Relaxed structures: Ba2ZnSeO6

Biaxial strain was applied to Ba2ZnSeO6 in the (001) plane. Positive strain is tensile. Indices refer to the conventional cell of the ordered crystal (Fm-3m). The atoms and the rest of the lattice relaxed, so that the only stress is the imposed one.

Ba2ZnSeO6 (Fm-3m), relaxed in LDA (VASP):
{"group": "Fm-3m", "cell": {"a": 7.862}, "sites": [["Ba", "8c", 0.25, 0.25, 0.25], ["O", "24e", 0, 0, 0.2666], ["Se", "4b", 0, 0, 0.5], ["Zn", "4a", 0, 0, 0]]}

Ba2ZnSeO6 (Fm-3m), relaxed in vdW-DF3-opt1 (Quantum ESPRESSO):
{"group": "Fm-3m", "cell": {"a": 7.984}, "sites": [["Ba", "8c", 0.25, 0.25, 0.25], ["O", "24e", 0, 0, 0.2672], ["Se", "4b", 0, 0, 0.5], ["Zn", "4a", 0, 0, 0]]}

Ba2ZnSeO6 (Fm-3m), relaxed in r2SCAN+D3(BJ) (our DFT code):
{"group": "Fm-3m", "cell": {"a": 7.946}, "sites": [["Ba", "8c", 0.25, 0.25, 0.25], ["O", "24e", 0, 0, 0.2692], ["Se", "4b", 0, 0, 0.5], ["Zn", "4a", 0, 0, 0]]}

Ba2ZnSeO6 (Fm-3m), relaxed in B1WC (VASP):
{"group": "Fm-3m", "cell": {"a": 7.898}, "sites": [["Ba", "8c", 0.25, 0.25, 0.25], ["O", "24e", 0, 0, 0.2696], ["Se", "4b", 0, 0, 0.5], ["Zn", "4a", 0, 0, 0]]}

Ba2ZnSeO6 (Fm-3m), -1.2% biaxial strain in the (001) plane, relaxed in r2SCAN (our DFT code):
{"group": "I4/mmm", "cell": {"a": 5.572, "c": 8.126}, "sites": [["Ba", "4d", 0, 0.5, 0.25], ["O", "4e", 0, 0, 0.2756], ["O", "8h", 0.2336, 0.2336, 0.5], ["Se", "2b", 0, 0, 0.5], ["Zn", "2a", 0, 0, 0]]}

Ba2ZnSeO6 (Fm-3m), -1.2% biaxial strain in the (001) plane, relaxed in PBEsol (our DFT code):
{"group": "I4/mmm", "cell": {"a": 5.544, "c": 8.071}, "sites": [["Ba", "4d", 0, 0.5, 0.25], ["O", "4e", 0, 0, 0.2731], ["O", "8h", 0.2351, 0.2351, 0.5], ["Se", "2b", 0, 0, 0.5], ["Zn", "2a", 0, 0, 0]]}

Ba2ZnSeO6 (Fm-3m), -1.2% biaxial strain in the (001) plane, relaxed in vdW-DF3-opt1 (Quantum ESPRESSO):
{"group": "I4/mmm", "cell": {"a": 5.578, "c": 8.12}, "sites": [["Ba", "4d", 0, 0.5, 0.25], ["O", "4e", 0, 0, 0.2727], ["O", "8h", 0.2356, 0.2356, 0.5], ["Se", "2b", 0, 0, 0.5], ["Zn", "2a", 0, 0, 0]]}

Ba2ZnSeO6 (Fm-3m), -1.2% biaxial strain in the (001) plane, relaxed in r2SCAN+D3(BJ) (our DFT code):
{"group": "I4/mmm", "cell": {"a": 5.551, "c": 8.085}, "sites": [["Ba", "4d", 0, 0.5, 0.25], ["O", "4e", 0, 0, 0.2747], ["O", "8h", 0.2337, 0.2337, 0.5], ["Se", "2b", 0, 0, 0.5], ["Zn", "2a", 0, 0, 0]]}

Ba2ZnSeO6 (Fm-3m), -1.2% biaxial strain in the (001) plane, relaxed in B1WC (VASP):
{"group": "I4/mmm", "cell": {"a": 5.518, "c": 8.031}, "sites": [["Ba", "4d", 0, 0.5, 0.25], ["O", "4e", 0, 0, 0.2745], ["O", "8h", 0.233, 0.233, 0.5], ["Se", "2b", 0, 0, 0.5], ["Zn", "2a", 0, 0, 0]]}

Ba2ZnSeO6 (Fm-3m), -1.2% biaxial strain in the (001) plane, relaxed in HSE06 (VASP):
{"group": "I4/mmm", "cell": {"a": 5.564, "c": 8.107}, "sites": [["Ba", "4d", 0, 0.5, 0.25], ["O", "4e", 0, 0, 0.2769], ["O", "8h", 0.2312, 0.2312, 0.5], ["Se", "2b", 0, 0, 0.5], ["Zn", "2a", 0, 0, 0]]}

Ba2ZnSeO6 (Fm-3m), +1.2% biaxial strain in the (001) plane, relaxed in r2SCAN (our DFT code):
{"group": "I4/mmm", "cell": {"a": 5.707, "c": 7.84}, "sites": [["Ba", "4d", 0, 0.5, 0.25], ["O", "4e", 0, 0, 0.2629], ["O", "8h", 0.2266, 0.2266, 0.5], ["Se", "2b", 0, 0, 0.5], ["Zn", "2a", 0, 0, 0]]}

Ba2ZnSeO6 (Fm-3m), +1.2% biaxial strain in the (001) plane, relaxed in PBEsol (our DFT code):
{"group": "I4/mmm", "cell": {"a": 5.679, "c": 7.812}, "sites": [["Ba", "4d", 0, 0.5, 0.25], ["O", "4e", 0, 0, 0.262], ["O", "8h", 0.2288, 0.2288, 0.5], ["Se", "2b", 0, 0, 0.5], ["Zn", "2a", 0, 0, 0]]}

Ba2ZnSeO6 (Fm-3m), +1.2% biaxial strain in the (001) plane, relaxed in vdW-DF3-opt1 (Quantum ESPRESSO):
{"group": "I4/mmm", "cell": {"a": 5.713, "c": 7.859}, "sites": [["Ba", "4d", 0, 0.5, 0.25], ["O", "4e", 0, 0, 0.2612], ["O", "8h", 0.2292, 0.2292, 0.5], ["Se", "2b", 0, 0, 0.5], ["Zn", "2a", 0, 0, 0]]}

Ba2ZnSeO6 (Fm-3m), +1.2% biaxial strain in the (001) plane, relaxed in r2SCAN+D3(BJ) (our DFT code):
{"group": "I4/mmm", "cell": {"a": 5.686, "c": 7.818}, "sites": [["Ba", "4d", 0, 0.5, 0.25], ["O", "4e", 0, 0, 0.2633], ["O", "8h", 0.2273, 0.2273, 0.5], ["Se", "2b", 0, 0, 0.5], ["Zn", "2a", 0, 0, 0]]}

Ba2ZnSeO6 (Fm-3m), +1.2% biaxial strain in the (001) plane, relaxed in B1WC (VASP):
{"group": "I4/mmm", "cell": {"a": 5.652, "c": 7.78}, "sites": [["Ba", "4d", 0, 0.5, 0.25], ["O", "4e", 0, 0, 0.2647], ["O", "8h", 0.2273, 0.2273, 0.5], ["Se", "2b", 0, 0, 0.5], ["Zn", "2a", 0, 0, 0]]}

Ba2ZnSeO6 (Fm-3m), +1.2% biaxial strain in the (001) plane, relaxed in HSE06 (VASP):
{"group": "I4/mmm", "cell": {"a": 5.699, "c": 7.835}, "sites": [["Ba", "4d", 0, 0.5, 0.25], ["O", "4e", 0, 0, 0.2663], ["O", "8h", 0.2251, 0.2251, 0.5], ["Se", "2b", 0, 0, 0.5], ["Zn", "2a", 0, 0, 0]]}

Ba2ZnSeO6 (Fm-3m), +2.4% biaxial strain in the (001) plane, relaxed in r2SCAN (our DFT code):
{"group": "I4/mmm", "cell": {"a": 5.775, "c": 7.737}, "sites": [["Ba", "4d", 0, 0.5, 0.25], ["O", "4e", 0, 0, 0.2575], ["O", "8h", 0.223, 0.223, 0.5], ["Se", "2b", 0, 0, 0.5], ["Zn", "2a", 0, 0, 0]]}

Ba2ZnSeO6 (Fm-3m), +2.4% biaxial strain in the (001) plane, relaxed in PBEsol (our DFT code):
{"group": "I4/mmm", "cell": {"a": 5.746, "c": 7.713}, "sites": [["Ba", "4d", 0, 0.5, 0.25], ["O", "4e", 0, 0, 0.257], ["O", "8h", 0.2253, 0.2253, 0.5], ["Se", "2b", 0, 0, 0.5], ["Zn", "2a", 0, 0, 0]]}

Ba2ZnSeO6 (Fm-3m), +2.4% biaxial strain in the (001) plane, relaxed in LDA (VASP):
{"group": "I4/mmm", "cell": {"a": 5.693, "c": 7.654}, "sites": [["Ba", "4d", 0, 0.5, 0.25], ["O", "4e", 0, 0, 0.2577], ["O", "8h", 0.2273, 0.2273, 0.5], ["Se", "2b", 0, 0, 0.5], ["Zn", "2a", 0, 0, 0]]}

Ba2ZnSeO6 (Fm-3m), +2.4% biaxial strain in the (001) plane, relaxed in vdW-DF3-opt1 (Quantum ESPRESSO):
{"group": "I4/mmm", "cell": {"a": 5.781, "c": 7.761}, "sites": [["Ba", "4d", 0, 0.5, 0.25], ["O", "4e", 0, 0, 0.256], ["O", "8h", 0.2256, 0.2256, 0.5], ["Se", "2b", 0, 0, 0.5], ["Zn", "2a", 0, 0, 0]]}

Ba2ZnSeO6 (Fm-3m), +2.4% biaxial strain in the (001) plane, relaxed in r2SCAN+D3(BJ) (our DFT code):
{"group": "I4/mmm", "cell": {"a": 5.753, "c": 7.717}, "sites": [["Ba", "4d", 0, 0.5, 0.25], ["O", "4e", 0, 0, 0.2582], ["O", "8h", 0.2238, 0.2238, 0.5], ["Se", "2b", 0, 0, 0.5], ["Zn", "2a", 0, 0, 0]]}

Ba2ZnSeO6 (Fm-3m), +2.4% biaxial strain in the (001) plane, relaxed in B1WC (VASP):
{"group": "I4/mmm", "cell": {"a": 5.719, "c": 7.678}, "sites": [["Ba", "4d", 0, 0.5, 0.25], ["O", "4e", 0, 0, 0.2603], ["O", "8h", 0.2241, 0.2241, 0.5], ["Se", "2b", 0, 0, 0.5], ["Zn", "2a", 0, 0, 0]]}

Ba2ZnSeO6 (Fm-3m), +2.4% biaxial strain in the (001) plane, relaxed in HSE06 (VASP):
{"group": "I4/mmm", "cell": {"a": 5.767, "c": 7.729}, "sites": [["Ba", "4d", 0, 0.5, 0.25], ["O", "4e", 0, 0, 0.2615], ["O", "8h", 0.2218, 0.2218, 0.5], ["Se", "2b", 0, 0, 0.5], ["Zn", "2a", 0, 0, 0]]}

Ba2ZnSeO6 (Fm-3m), +2.4% biaxial strain in the (001) plane, other dimensions held, relaxed in r2SCAN (our DFT code):
{"group": "I4/mmm", "cell": {"a": 5.775, "c": 7.975}, "sites": [["Ba", "4d", 0, 0.5, 0.25], ["O", "4e", 0, 0, 0.2633], ["O", "8h", 0.225, 0.225, 0.5], ["Se", "2b", 0, 0, 0.5], ["Zn", "2a", 0, 0, 0]]}

Ba2ZnSeO6 (Fm-3m), +2.4% biaxial strain in the (001) plane, other dimensions held, relaxed in PBEsol (our DFT code):
{"group": "I4/mmm", "cell": {"a": 5.746, "c": 7.936}, "sites": [["Ba", "4d", 0, 0.5, 0.25], ["O", "4e", 0, 0, 0.262], ["O", "8h", 0.2271, 0.2271, 0.5], ["Se", "2b", 0, 0, 0.5], ["Zn", "2a", 0, 0, 0]]}

Ba2ZnSeO6 (Fm-3m), +2.4% biaxial strain in the (001) plane, other dimensions held, relaxed in vdW-DF3-opt1 (Quantum ESPRESSO):
{"group": "I4/mmm", "cell": {"a": 5.781, "c": 7.984}, "sites": [["Ba", "4d", 0, 0.5, 0.25], ["O", "4e", 0, 0, 0.2608], ["O", "8h", 0.2274, 0.2274, 0.5], ["Se", "2b", 0, 0, 0.5], ["Zn", "2a", 0, 0, 0]]}

Ba2ZnSeO6 (Fm-3m), +2.4% biaxial strain in the (001) plane, other dimensions held, relaxed in r2SCAN+D3(BJ) (our DFT code):
{"group": "I4/mmm", "cell": {"a": 5.753, "c": 7.946}, "sites": [["Ba", "4d", 0, 0.5, 0.25], ["O", "4e", 0, 0, 0.2637], ["O", "8h", 0.2258, 0.2258, 0.5], ["Se", "2b", 0, 0, 0.5], ["Zn", "2a", 0, 0, 0]]}

Ba2ZnSeO6 (Fm-3m), +2.4% biaxial strain in the (001) plane, other dimensions held, relaxed in B1WC (VASP):
{"group": "I4/mmm", "cell": {"a": 5.719, "c": 7.899}, "sites": [["Ba", "4d", 0, 0.5, 0.25], ["O", "4e", 0, 0, 0.2655], ["O", "8h", 0.2257, 0.2257, 0.5], ["Se", "2b", 0, 0, 0.5], ["Zn", "2a", 0, 0, 0]]}

Ba2ZnSeO6 (Fm-3m), +2.4% biaxial strain in the (001) plane, other dimensions held, relaxed in HSE06 (VASP):
{"group": "I4/mmm", "cell": {"a": 5.767, "c": 7.964}, "sites": [["Ba", "4d", 0, 0.5, 0.25], ["O", "4e", 0, 0, 0.2672], ["O", "8h", 0.2235, 0.2235, 0.5], ["Se", "2b", 0, 0, 0.5], ["Zn", "2a", 0, 0, 0]]}
